Relaxed structures: Cu2HgGeS4

In Cu2HgGeS4, a fraction x of the S atoms was replaced by Te. Every composition used one cell of 8 atoms with 4 of these sites, and the atoms and the lattice relaxed.

Cu2HgGeS4 (I-42m), relaxed in r2SCAN (VASP):
{"group": "I-42m", "cell": {"a": 5.509, "c": 10.494}, "sites": [["Cu", "4d", 0, 0.5, 0.25], ["Ge", "2b", 0, 0, 0.5], ["Hg", "2a", 0, 0, 0], ["S", "8i", 0.2248, 0.2248, 0.6351]]}

Cu2HgGeS4 (I-42m), relaxed in optB88-vdW (VASP):
{"group": "I-42m", "cell": {"a": 5.573, "c": 10.578}, "sites": [["Cu", "4d", 0, 0.5, 0.25], ["Ge", "2b", 0, 0, 0.5], ["Hg", "2a", 0, 0, 0], ["S", "8i", 0.2253, 0.2253, 0.6362]]}

Cu2HgGeS4 (I-42m), relaxed in WC (SIESTA):
{"group": "I-42m", "cell": {"a": 5.498, "c": 10.489}, "sites": [["Cu", "4d", 0, 0.5, 0.25], ["Ge", "2b", 0, 0, 0.5], ["Hg", "2a", 0, 0, 0], ["S", "8i", 0.2286, 0.2286, 0.6372]]}

Cu2HgGeTeS3 (Cm), relaxed in PBEsol (GPAW):
{"group": "Cm", "cell": {"a": 7.99, "b": 7.96, "c": 6.66, "beta": 125.56}, "sites": [["Cu", "4b", 0.016, 0.2771, 0.5195], ["Ge", "2a", 0.4774, 0, 0.9836], ["Hg", "2a", 0.0008, 0, 0.9866], ["S", "2a", 0.395, 0, 0.2588], ["S", "4b", 0.3613, 0.2267, 0.7221], ["Te", "2a", 0.3721, 0.5, 0.2879]]}

Cu2HgGeTe2S2 (Fmm2), relaxed in optB88-vdW (VASP):
{"group": "Fmm2", "cell": {"a": 8.372, "b": 8.412, "c": 11.318}, "sites": [["Cu", "8b", 0.25, 0.25, 0.2298], ["Ge", "4a", 0, 0, 0.5187], ["Hg", "4a", 0, 0, 0.0112], ["S", "8d", 0.2238, 0, 0.6409], ["Te", "8c", 0, 0.2328, 0.3644]]}

Cu2HgGeTe2S2 (Fmm2), relaxed in WC (SIESTA):
{"group": "Fmm2", "cell": {"a": 8.24, "b": 8.282, "c": 11.244}, "sites": [["Cu", "8b", 0.25, 0.25, 0.2258], ["Ge", "4a", 0, 0, 0.513], ["Hg", "4a", 0, 0, 0.0242], ["S", "8d", 0.225, 0, 0.6409], ["Te", "8c", 0, 0.2413, 0.3646]]}

Cu2HgGeTe4 (I-42m), relaxed in WC (SIESTA):
{"group": "I-42m", "cell": {"a": 6.194, "c": 11.972}, "sites": [["Cu", "4d", 0, 0.5, 0.25], ["Ge", "2b", 0, 0, 0.5], ["Hg", "2a", 0, 0, 0], ["Te", "8i", 0.2383, 0.2383, 0.6388]]}
